Relaxed structures from a DFT study of P on Sn's site in SnO (P4/nmm)

They can include metastable forms and reference structures, such as a clean host or a free molecule. Learned potentials proposed many of the starting structures, and made any amorphous part.

A periodic cell (O24PSn23, charge +1), relaxed in r2SCAN+rVV10:
48
Lattice="7.5891 -3.7946 4.7668 3.7946 7.5891 -4.7668 -3.7946 7.5891 4.7668" pbc="T T T"
Sn 2.972 2.869 -1.174
Sn 2.834 6.665 -1.124
Sn 6.573 6.701 -1.115
Sn 2.789 10.432 -1.147
O 1.021 2.31 -0.113
O 2.788 4.635 0.013
O 6.596 4.765 -0.022
O 10.119 4.762 -0.01
O 8.426 6.751 0.04
O 2.796 8.558 0.013
O 4.646 10.509 0
O 2.699 12.444 -0.024
O 4.779 2.795 0.075
O 8.438 2.785 0.064
O 0.971 6.609 0.093
O 4.673 6.638 0.072
O 6.544 8.617 0.094
O 0.923 10.452 0.106
O 2.916 0.925 0.177
P 1.355 0.956 0.726
Sn 4.753 4.736 1.19
Sn 0.967 4.789 1.223
Sn 8.44 4.774 1.205
Sn 0.924 8.533 1.181
Sn 4.679 8.585 1.207
Sn 0.944 12.297 1.219
Sn 4.866 0.906 1.278
Sn 2.819 2.832 3.636
Sn 6.69 2.774 3.626
Sn -0.865 6.607 3.564
Sn 2.881 6.618 3.646
Sn 6.687 6.675 3.617
Sn 6.532 -1.041 3.659
Sn 2.835 10.404 3.656
Sn 6.524 10.551 3.652
O 4.821 2.777 4.739
O 6.69 4.72 4.691
O -2.81 7.186 4.671
O 6.789 0.79 4.815
O 2.891 4.722 4.81
O 0.956 6.62 4.776
O 4.834 6.663 4.755
O 2.86 8.46 4.817
O 6.755 8.698 4.801
Sn 4.815 4.719 5.895
Sn 0.937 4.754 5.931
Sn 4.724 0.971 5.956
Sn 4.779 8.525 5.956

A periodic cell (O24PSn23, charge -1), relaxed in r2SCAN+rVV10:
48
Lattice="7.5891 -3.7946 4.7668 3.7946 7.5891 -4.7668 -3.7946 7.5891 4.7668" pbc="T T T"
Sn 2.829 6.646 -1.185
Sn 6.64 6.641 -1.196
Sn 2.878 10.436 -1.228
Sn 2.845 2.84 -1.014
O 10.207 4.692 -0.202
O 0.897 13.991 -0.228
O 4.721 6.618 -0.056
O 2.857 8.555 -0.061
O 0.989 10.48 -0.098
O 4.744 2.794 0.037
O 2.786 4.716 0.038
O 6.665 4.742 -0.03
O 8.505 2.771 0.086
O 0.968 6.694 0.081
O 0.962 2.683 0.422
O 2.683 0.961 0.476
Sn 8.584 4.738 1.122
Sn 0.985 8.626 1.135
Sn 4.759 8.556 1.096
Sn 0.943 12.353 1.064
Sn 4.776 4.778 1.182
Sn 4.846 0.94 1.298
Sn 0.934 4.84 1.279
P 1.335 1.357 1.386
Sn 2.779 2.801 3.443
Sn 6.609 6.631 3.572
Sn 2.878 10.398 3.641
Sn 6.604 10.415 3.6
Sn 6.635 -1.042 3.651
Sn 6.676 2.846 3.665
Sn 2.792 6.635 3.662
Sn -1.023 6.656 3.667
O 4.737 -0.877 4.722
O 2.842 0.971 4.7
O 0.968 2.841 4.714
O -0.869 4.747 4.705
O 4.709 6.598 4.735
O 6.761 0.917 4.799
O 4.824 2.834 4.798
O 2.779 4.792 4.816
O 6.669 4.795 4.782
O 2.857 8.509 4.821
O 6.575 8.457 4.779
O 0.885 6.758 4.852
Sn 4.751 0.969 5.899
Sn 0.943 4.739 5.93
Sn 4.712 4.727 5.907
Sn 4.761 8.487 5.949

A periodic cell (O24PSn23, atomic moments summing to 0.6 μB), relaxed in r2SCAN+rVV10:
48
Lattice="7.5891 -3.7946 4.7668 3.7946 7.5891 -4.7668 -3.7946 7.5891 4.7668" pbc="T T T"
Sn 6.616 6.644 -1.158
Sn 2.85 6.67 -1.166
Sn 2.876 10.429 -1.194
Sn 2.907 2.896 -1.126
O 10.229 4.722 -0.156
O 0.967 10.458 -0.087
O 0.906 14.011 -0.146
O 4.741 2.792 -0.002
O 2.799 4.717 -0.004
O 6.653 4.743 -0.005
O 4.718 6.617 0.007
O 0.98 6.687 0.047
O 6.611 8.55 -0.008
O 2.862 8.561 -0.023
O 4.755 10.425 0.007
O 8.519 2.788 0.095
O 0.977 2.696 0.326
O 2.694 0.966 0.353
Sn 8.579 4.739 1.143
Sn 0.97 8.606 1.132
Sn 0.925 12.326 1.093
P 1.346 1.357 1.2
Sn 0.954 4.85 1.243
Sn 4.766 4.751 1.164
Sn 4.744 8.551 1.168
Sn 4.851 0.947 1.258
Sn 2.813 2.831 3.588
Sn 6.674 2.838 3.636
Sn 2.803 6.647 3.644
Sn 6.602 6.63 3.587
Sn 2.907 10.415 3.64
Sn 6.627 10.435 3.629
Sn 6.595 -1.022 3.652
Sn -1.026 6.61 3.676
O 4.716 -0.872 4.738
O 4.766 2.826 4.749
O -0.889 4.724 4.748
O 6.742 0.93 4.806
O 2.794 4.753 4.768
O 6.648 4.759 4.775
O 4.701 6.595 4.755
O 0.903 6.736 4.835
O 2.867 8.519 4.814
O 6.577 8.456 4.785
Sn 4.741 0.964 5.909
Sn 0.946 4.738 5.93
Sn 4.72 4.724 5.903
Sn 4.761 8.494 5.95

A periodic cell (O24PSn23, charge +1), relaxed in r2SCAN+rVV10:
48
Lattice="7.5891 -3.7946 4.7668 3.7946 7.5891 -4.7668 -3.7946 7.5891 4.7668" pbc="T T T"
Sn 2.939 2.791 -1.202
Sn 2.827 6.636 -1.175
Sn 2.816 10.428 -1.191
Sn 6.589 6.635 -1.144
O 0.978 2.356 -0.232
O 4.752 2.783 0.027
O 8.514 2.867 -0.008
O 2.764 4.625 -0.045
O 6.599 4.742 0.009
O 4.666 6.607 0.015
O 8.508 6.63 -0.01
O 2.814 8.542 -0.039
O 6.595 8.536 0.032
O 0.941 10.449 0.046
O 2.833 0.905 0.094
O 10.448 4.733 0.093
O 0.963 6.609 0.054
P 1.021 0.925 0.624
Sn 4.72 4.714 1.148
Sn 0.947 8.534 1.141
Sn 4.692 8.548 1.141
Sn 4.78 0.911 1.208
Sn 8.526 4.748 1.193
Sn 0.968 4.784 1.181
Sn 0.952 12.304 1.158
Sn -0.854 6.657 3.547
Sn 6.568 -1.029 3.572
Sn 2.829 2.798 3.575
Sn 6.695 2.788 3.57
Sn 2.886 6.638 3.597
Sn 6.684 6.649 3.578
Sn 2.834 10.429 3.629
Sn 6.559 10.496 3.561
O -2.832 7.059 4.558
O 6.774 0.802 4.73
O 4.812 2.767 4.687
O 0.891 2.873 4.729
O 2.883 4.71 4.728
O 6.69 4.716 4.674
O -1.047 4.832 4.7
O 0.985 6.647 4.74
O 4.815 6.653 4.714
O 6.738 8.649 4.702
O 2.882 8.515 4.762
Sn 4.8 4.706 5.839
Sn 4.755 0.931 5.891
Sn 0.951 4.742 5.87
Sn 4.784 8.536 5.883

A periodic cell (O50PSn49, charge +1), relaxed in r2SCAN+rVV10:
100
Lattice="0 -11.3837 4.7668 -7.5891 3.7946 9.5336 -11.3837 3.7946 -4.7668" pbc="T T T"
Sn -12.34 2.882 -1.194
Sn -8.532 2.886 -1.17
Sn -12.281 -0.976 -1.135
Sn -8.591 -0.941 -1.131
O -10.423 -5.285 -0.101
O -4.795 0.907 -0.063
O -12.315 0.968 -0.053
O -10.439 2.888 -0.05
O -12.207 -2.961 0.015
O -8.687 -2.956 -0.047
O -2.937 -1.063 -0.015
O -6.733 -1.017 -0.003
O -8.549 0.978 -0.016
O -14.236 2.851 -0.016
O -4.802 -2.894 0.061
O -10.43 -0.927 0.117
P -10.065 -6.647 0.732
Sn -6.666 0.948 1.138
Sn -2.949 0.927 1.149
Sn -14.198 0.951 1.115
Sn -10.448 1.034 1.148
Sn -14.254 4.75 1.112
Sn -6.516 -6.613 1.209
Sn -6.69 -2.892 1.164
Sn -10.452 -2.776 1.236
Sn -2.841 -2.845 1.17
Sn -1.062 -8.625 3.615
Sn -4.786 -8.508 3.625
Sn -12.334 -4.758 3.583
Sn -8.567 -4.735 3.595
Sn -4.755 -4.719 3.618
Sn -4.749 -0.97 3.6
Sn -12.337 -0.928 3.598
Sn -8.553 -0.93 3.615
Sn -8.54 2.843 3.57
Sn -16.164 2.852 3.605
Sn -12.369 2.869 3.587
O -1.311 -10.441 4.651
O -2.769 -4.786 4.718
O -14.239 -4.736 4.732
O -6.681 -4.699 4.742
O -12.327 -2.842 4.721
O -8.583 -2.816 4.748
O -6.646 -0.956 4.747
O -14.218 -0.942 4.733
O -16.135 0.931 4.715
O -4.748 0.947 4.698
O -12.383 0.991 4.746
O -10.452 2.842 4.703
O -6.633 2.857 4.718
O -16.238 4.874 4.729
O -18.013 7.173 4.662
O -6.636 -8.518 4.797
O -2.953 -8.45 4.784
O -12.354 -6.63 4.773
O -8.54 -6.624 4.764
O -4.786 -6.565 4.777
O -10.449 -4.744 4.771
O -4.724 -2.87 4.793
O -10.465 -0.902 4.76
O -8.532 0.959 4.764
O -14.311 2.905 4.761
O -12.352 4.755 4.757
Sn -10.443 -6.629 5.91
Sn -6.661 -6.597 5.924
Sn -2.86 -6.624 5.923
Sn -14.222 -2.841 5.872
Sn -10.456 -2.825 5.902
Sn -6.668 -2.841 5.906
Sn -14.259 0.956 5.88
Sn -10.451 0.983 5.901
Sn -6.631 0.972 5.883
Sn -14.237 4.784 5.91
Sn -18.011 4.692 5.994
Sn -4.743 -8.522 8.331
Sn -4.739 -4.753 8.326
Sn -16.044 -4.747 8.308
Sn -8.557 -4.738 8.343
Sn -16.076 -0.931 8.298
Sn -12.295 -4.714 8.37
Sn -12.31 -0.918 8.361
Sn -8.478 -0.884 8.381
Sn -12.39 2.785 8.372
Sn -8.632 2.925 8.368
O -8.561 -6.649 9.481
O -4.731 -6.625 9.498
O -6.654 -4.761 9.454
O -14.197 -4.688 9.515
O -10.432 -4.731 9.548
O -12.268 -2.787 9.518
O -8.521 -2.826 9.495
O -14.254 -0.983 9.497
O -10.359 -0.862 9.486
O -6.616 -0.95 9.633
O -8.389 1.075 9.558
O -16.093 -2.857 9.715
Sn -6.652 -6.64 10.633
Sn -10.441 -6.654 10.65
Sn -6.638 -2.917 10.66
Sn -10.38 -2.808 10.66

A periodic cell (O24PSn23, charge +1), relaxed in r2SCAN+rVV10:
48
Lattice="7.5891 -3.7946 4.7668 3.7946 7.5891 -4.7668 -3.7946 7.5891 4.7668" pbc="T T T"
Sn 2.864 2.835 -1.18
Sn 6.589 6.618 -1.136
Sn 2.827 6.658 -1.141
Sn 2.831 10.42 -1.131
O 2.656 0.937 0.037
O 0.959 2.594 0
O 4.692 2.783 0.009
O 8.58 2.92 -0.022
O 2.776 4.688 -0.025
O 4.691 6.618 0.043
O 8.552 6.576 -0.023
O 2.836 8.546 0.038
O 6.623 8.505 0.019
O 4.729 10.455 0.022
O 6.591 4.721 0.066
O 0.948 6.637 0.061
O 0.94 10.44 0.058
P 0.958 0.948 0.693
Sn 4.757 0.949 1.202
Sn 0.957 4.737 1.194
Sn 4.691 4.728 1.179
Sn 8.526 4.749 1.201
Sn 0.942 8.542 1.19
Sn 4.731 8.539 1.179
Sn 0.951 12.35 1.179
Sn 6.622 -0.96 3.6
Sn 2.827 2.82 3.603
Sn 6.662 2.834 3.632
Sn -0.925 6.645 3.584
Sn 6.672 6.643 3.617
Sn 2.878 6.679 3.63
Sn 2.834 10.446 3.647
Sn 6.625 10.459 3.568
O 2.854 4.767 4.744
O 0.933 6.713 4.748
O 6.714 8.608 4.719
O 6.831 -2.839 4.811
O 6.711 0.884 4.765
O 4.758 2.808 4.755
O 6.651 4.734 4.756
O -1 4.802 4.757
O 4.793 6.679 4.768
O -2.848 6.89 4.758
O 2.884 8.575 4.823
Sn 4.743 0.926 5.91
Sn 4.756 4.741 5.895
Sn 0.958 4.765 5.901
Sn 4.798 8.571 5.916

A periodic cell (O24PSn23, charge +1), relaxed in HSE06:
48
Lattice="7.5891 -3.7946 4.7668 3.7946 7.5891 -4.7668 -3.7946 7.5891 4.7668" pbc="T T T"
Sn 2.966 2.867 -1.159
Sn 2.824 6.662 -1.116
Sn 6.575 6.704 -1.114
Sn 2.778 10.447 -1.131
O 1.022 2.3 -0.116
O 2.783 4.635 0.015
O 6.6 4.762 -0.034
O 10.091 4.762 -0.015
O 8.423 6.76 0.041
O 2.794 8.561 -0.005
O 4.642 10.521 -0.013
O 2.688 12.442 -0.008
O 4.782 2.799 0.067
O 8.438 2.774 0.065
O 0.974 6.614 0.105
O 4.669 6.634 0.057
O 6.538 8.624 0.079
O 0.919 10.45 0.122
O 2.928 0.924 0.165
P 1.368 0.95 0.729
Sn 4.756 4.736 1.163
Sn 0.97 4.796 1.224
Sn 8.421 4.769 1.185
Sn 0.932 8.532 1.175
Sn 4.675 8.586 1.176
Sn 0.937 12.286 1.226
Sn 4.874 0.906 1.255
Sn 2.823 2.843 3.643
Sn 6.7 2.777 3.643
Sn -0.866 6.602 3.586
Sn 6.69 6.672 3.637
Sn 6.532 -1.038 3.683
Sn 2.885 6.612 3.662
Sn 2.839 10.399 3.663
Sn 6.528 10.557 3.676
O 4.826 2.777 4.735
O 6.698 4.719 4.697
O -2.806 7.19 4.664
O 6.793 0.797 4.825
O 2.895 4.723 4.821
O 0.959 6.612 4.774
O 4.84 6.662 4.76
O 2.861 8.454 4.81
O 6.761 8.695 4.806
Sn 4.711 0.977 5.943
Sn 4.821 4.714 5.885
Sn 0.94 4.754 5.924
Sn 4.78 8.521 5.94

A periodic cell (O24PSn23, net moment 1 μB), relaxed in HSE06:
48
Lattice="7.5891 -3.7946 4.7668 3.7946 7.5891 -4.7668 -3.7946 7.5891 4.7668" pbc="T T T"
Sn 2.967 2.849 -1.166
Sn 2.782 10.466 -1.158
Sn 2.827 6.664 -1.126
Sn 6.573 6.695 -1.134
O 1.017 2.293 -0.096
O 2.77 4.616 0.012
O 6.606 4.772 -0.024
O 10.077 4.763 -0.039
O 2.814 8.574 -0.023
O 2.677 12.444 0.002
O 4.791 2.795 0.063
O 8.432 2.772 0.079
O 0.996 6.625 0.108
O 4.654 6.622 0.061
O 6.519 8.614 0.066
O 0.909 10.445 0.099
O 2.93 0.925 0.175
P 1.372 0.943 0.725
Sn 4.759 4.732 1.168
Sn 8.431 4.791 1.195
Sn 0.947 8.543 1.196
Sn 4.67 8.605 1.179
Sn 0.933 12.258 1.249
Sn 4.88 0.897 1.27
Sn 0.985 4.828 1.256
Sn -0.883 6.583 3.545
Sn 2.819 2.843 3.643
Sn 6.695 2.762 3.642
Sn 6.678 6.637 3.623
Sn 6.543 -1.021 3.674
Sn 2.88 6.612 3.65
Sn 2.845 10.396 3.653
Sn 6.521 10.545 3.674
O -2.805 7.206 4.641
O 4.815 2.766 4.742
O 6.695 4.704 4.717
O 0.949 6.607 4.748
O 4.635 -0.811 4.78
O 6.806 0.811 4.85
O 0.851 2.951 4.76
O 2.903 4.728 4.81
O 4.847 6.664 4.774
O 2.862 8.444 4.822
O 6.769 8.701 4.816
Sn 4.818 4.713 5.896
Sn 0.928 4.778 5.935
Sn 4.713 0.97 5.96
Sn 4.785 8.524 5.954

A periodic cell (O24PSn23, charge -1), relaxed in HSE06:
48
Lattice="7.5891 -3.7946 4.7668 3.7946 7.5891 -4.7668 -3.7946 7.5891 4.7668" pbc="T T T"
Sn 6.656 6.628 -1.197
Sn 2.826 6.657 -1.161
Sn 2.85 10.452 -1.237
Sn 2.867 2.854 -1.021
O 10.165 4.688 -0.206
O 0.899 13.978 -0.211
O 4.732 6.63 -0.064
O 2.852 8.564 -0.072
O 1.001 10.498 -0.089
O 2.795 4.714 0.04
O 6.671 4.734 -0.037
O 8.492 2.743 0.109
O 4.741 2.789 0.051
O 0.968 6.689 0.101
O 2.677 0.957 0.426
O 0.959 2.678 0.375
Sn 8.562 4.717 1.116
Sn 0.979 8.631 1.128
Sn 4.769 8.574 1.061
Sn 0.946 12.34 1.062
Sn 0.936 4.831 1.248
Sn 4.785 4.784 1.167
Sn 4.828 0.927 1.279
P 1.333 1.358 1.338
Sn 2.692 2.721 3.325
Sn 6.615 6.652 3.603
Sn 6.611 10.408 3.625
Sn 6.614 -1.034 3.674
Sn 6.672 2.855 3.704
Sn 2.797 6.624 3.709
Sn -1.02 6.651 3.685
Sn 2.883 10.374 3.673
O 2.841 0.981 4.648
O 0.966 2.844 4.644
O 4.724 -0.864 4.72
O -0.868 4.741 4.683
O 4.736 6.613 4.726
O 6.775 0.896 4.809
O 6.702 4.828 4.768
O 6.583 8.456 4.82
O 4.942 2.848 4.897
O 2.784 4.894 4.917
O 0.854 6.756 4.864
O 2.845 8.484 4.864
Sn 4.737 0.982 5.884
Sn 0.937 4.722 5.903
Sn 4.719 4.74 5.901
Sn 4.762 8.467 5.963

A periodic cell (O24PSn23, net moment 1 μB), relaxed in HSE06:
48
Lattice="7.5891 -3.7946 4.7668 3.7946 7.5891 -4.7668 -3.7946 7.5891 4.7668" pbc="T T T"
Sn 2.842 6.67 -1.151
Sn 2.879 10.435 -1.178
Sn 2.928 2.915 -1.13
Sn 6.621 6.649 -1.147
O 10.203 4.722 -0.167
O 0.905 13.99 -0.156
O 0.97 10.457 -0.086
O 4.74 2.794 0.002
O 2.801 4.718 -0.004
O 6.65 4.743 -0.01
O 4.719 6.617 0
O 2.861 8.563 -0.028
O 6.61 8.553 -0.008
O 8.51 2.777 0.098
O 0.979 6.693 0.054
O 2.695 0.971 0.336
O 0.985 2.697 0.309
Sn 8.566 4.729 1.13
Sn 0.971 8.609 1.127
Sn 4.745 8.554 1.15
Sn 0.92 12.317 1.079
Sn 4.856 0.94 1.238
P 1.365 1.376 1.183
Sn 4.772 4.758 1.151
Sn 0.951 4.854 1.225
Sn 2.812 2.83 3.59
Sn 6.602 6.63 3.608
Sn 6.623 10.43 3.639
Sn 6.583 -1.016 3.664
Sn 6.671 2.842 3.662
Sn -1.024 6.6 3.683
Sn 2.809 6.642 3.661
Sn 2.904 10.41 3.655
O 4.714 -0.866 4.742
O 6.74 0.935 4.813
O 0.964 2.839 4.772
O 4.768 2.827 4.758
O -0.883 4.725 4.751
O 2.797 4.753 4.774
O 6.65 4.762 4.783
O 4.702 6.591 4.762
O 0.906 6.732 4.834
O 6.57 8.447 4.794
O 2.868 8.512 4.817
Sn 4.736 0.965 5.901
Sn 0.951 4.736 5.92
Sn 4.724 4.728 5.899
Sn 4.757 8.489 5.948

A periodic cell (O24PSn23, charge +1), relaxed in DD-RSH-CAM:
48
Lattice="7.5891 -3.7946 4.7668 3.7946 7.5891 -4.7668 -3.7946 7.5891 4.7668" pbc="T T T"
Sn 2.965 2.874 -1.142
Sn 2.828 6.665 -1.1
Sn 6.577 6.698 -1.098
Sn 2.786 10.444 -1.113
O 1.028 2.282 -0.122
O 2.782 4.639 0.019
O 6.598 4.76 -0.027
O 10.074 4.762 -0.025
O 8.421 6.759 0.042
O 2.797 8.561 0
O 4.646 10.518 -0.009
O 2.689 12.437 -0.003
O 4.781 2.802 0.064
O 8.436 2.774 0.061
O 0.973 6.621 0.097
O 4.671 6.634 0.055
O 6.539 8.622 0.072
O 0.919 10.444 0.111
O 2.93 0.924 0.153
P 1.385 0.949 0.712
Sn 4.754 4.739 1.147
Sn 4.872 0.909 1.235
Sn 0.968 4.817 1.211
Sn 8.419 4.767 1.17
Sn 0.931 8.534 1.157
Sn 4.681 8.585 1.161
Sn 0.936 12.267 1.212
Sn -0.863 6.594 3.606
Sn 6.532 -1.038 3.704
Sn 2.823 2.843 3.658
Sn 6.692 2.782 3.661
Sn 2.883 6.615 3.679
Sn 6.684 6.665 3.653
Sn 2.839 10.402 3.679
Sn 6.531 10.557 3.696
O 4.823 2.778 4.74
O 6.694 4.719 4.705
O -2.798 7.206 4.657
O 6.793 0.8 4.828
O 2.894 4.725 4.817
O 0.96 6.61 4.777
O 4.836 6.663 4.761
O 2.859 8.456 4.808
O 6.76 8.693 4.811
Sn 4.706 0.975 5.926
Sn 4.816 4.716 5.873
Sn 0.947 4.752 5.911
Sn 4.776 8.524 5.922

A periodic cell (O24PSn23, net moment 1 μB), relaxed in DD-RSH-CAM:
48
Lattice="7.5891 -3.7946 4.7668 3.7946 7.5891 -4.7668 -3.7946 7.5891 4.7668" pbc="T T T"
Sn 2.964 2.862 -1.152
Sn 2.83 6.667 -1.109
Sn 6.579 6.692 -1.116
Sn 2.789 10.46 -1.14
O 1.024 2.274 -0.103
O 10.061 4.761 -0.051
O 2.769 4.623 0.019
O 6.606 4.769 -0.02
O 2.815 8.573 -0.015
O 2.68 12.435 0.003
O 4.786 2.8 0.061
O 8.431 2.77 0.074
O 0.994 6.632 0.1
O 4.659 6.624 0.058
O 6.524 8.611 0.063
O 0.909 10.44 0.091
O 2.934 0.925 0.157
P 1.393 0.942 0.704
Sn 4.759 4.737 1.15
Sn 8.429 4.788 1.18
Sn 0.981 4.853 1.249
Sn 0.944 8.543 1.176
Sn 4.677 8.604 1.162
Sn 0.933 12.238 1.236
Sn 4.877 0.899 1.252
Sn -0.88 6.571 3.561
Sn 6.672 6.632 3.639
Sn 6.544 -1.02 3.694
Sn 2.82 2.842 3.66
Sn 6.686 2.765 3.659
Sn 2.876 6.613 3.669
Sn 2.843 10.396 3.671
Sn 6.525 10.543 3.693
O -2.796 7.22 4.639
O 4.811 2.77 4.749
O 6.69 4.706 4.721
O 4.636 -0.814 4.785
O 0.858 2.945 4.763
O 2.899 4.73 4.807
O 0.947 6.606 4.753
O 4.84 6.666 4.773
O 2.857 8.447 4.823
O 6.768 8.698 4.824
O 6.804 0.817 4.856
Sn 4.711 0.97 5.944
Sn 4.812 4.716 5.88
Sn 0.935 4.774 5.919
Sn 4.783 8.527 5.935

A periodic cell (O24PSn23, charge -1), relaxed in DD-RSH-CAM:
48
Lattice="7.5891 -3.7946 4.7668 3.7946 7.5891 -4.7668 -3.7946 7.5891 4.7668" pbc="T T T"
Sn 6.652 6.628 -1.169
Sn 2.841 10.447 -1.212
Sn 2.825 6.659 -1.14
Sn 2.894 2.876 -1.028
O 10.149 4.691 -0.192
O 0.91 13.962 -0.202
O 4.729 6.632 -0.056
O 2.841 8.559 -0.063
O 0.996 10.494 -0.08
O 4.749 2.794 0.049
O 2.804 4.724 0.034
O 6.667 4.733 -0.033
O 8.485 2.735 0.109
O 0.962 6.682 0.097
O 2.683 0.975 0.411
O 0.987 2.678 0.363
Sn 4.767 8.575 1.038
Sn 8.544 4.707 1.108
Sn 0.97 8.622 1.113
Sn 0.943 12.327 1.056
Sn 0.938 4.83 1.229
Sn 4.782 4.786 1.157
Sn 4.826 0.928 1.262
P 1.347 1.364 1.295
Sn 2.67 2.705 3.324
Sn 6.613 6.652 3.612
Sn 6.599 -1.036 3.691
Sn 6.677 2.852 3.71
Sn -1.019 6.633 3.694
Sn 2.8 6.627 3.719
Sn 2.879 10.372 3.691
Sn 6.622 10.415 3.658
O 2.838 0.987 4.643
O 0.964 2.843 4.638
O 4.717 -0.86 4.723
O -0.868 4.732 4.684
O 4.743 6.616 4.724
O 6.776 0.886 4.806
O 6.705 4.831 4.757
O 6.584 8.453 4.826
O 4.968 2.859 4.908
O 2.791 4.922 4.938
O 0.844 6.757 4.862
O 2.84 8.475 4.865
Sn 4.737 0.99 5.861
Sn 0.939 4.726 5.885
Sn 4.723 4.743 5.897
Sn 4.76 8.465 5.95

A periodic cell (O24PSn23, net moment 1 μB), relaxed in DD-RSH-CAM:
48
Lattice="7.5891 -3.7946 4.7668 3.7946 7.5891 -4.7668 -3.7946 7.5891 4.7668" pbc="T T T"
Sn 2.876 10.432 -1.159
Sn 2.949 2.935 -1.123
Sn 2.846 6.676 -1.13
Sn 6.622 6.654 -1.131
O 10.176 4.721 -0.167
O 0.905 13.963 -0.158
O 0.969 10.454 -0.08
O 4.746 2.799 0.005
O 2.808 4.726 -0.003
O 6.649 4.745 -0.014
O 4.723 6.624 0.001
O 0.979 6.692 0.049
O 2.861 8.564 -0.022
O 6.609 8.558 -0.01
O 8.505 2.773 0.096
O 2.697 0.982 0.322
O 1 2.699 0.296
Sn 8.553 4.723 1.116
Sn 4.778 4.766 1.135
Sn 0.968 8.604 1.108
Sn 4.749 8.56 1.136
Sn 0.916 12.306 1.066
Sn 4.858 0.938 1.218
P 1.383 1.393 1.159
Sn 0.952 4.856 1.205
Sn 2.812 2.83 3.604
Sn 6.6 6.63 3.627
Sn 6.569 -1.018 3.687
Sn 6.666 2.839 3.677
Sn -1.026 6.586 3.706
Sn 2.809 6.638 3.679
Sn 2.904 10.408 3.673
Sn 6.626 10.433 3.662
O 4.706 -0.86 4.748
O 6.738 0.938 4.817
O 0.966 2.837 4.768
O 4.769 2.826 4.759
O -0.88 4.716 4.757
O 2.796 4.752 4.775
O 6.649 4.761 4.779
O 4.701 6.589 4.762
O 0.908 6.727 4.837
O 6.567 8.441 4.799
O 2.865 8.508 4.815
Sn 4.731 0.969 5.888
Sn 0.954 4.731 5.904
Sn 4.725 4.728 5.88
Sn 4.753 8.488 5.928
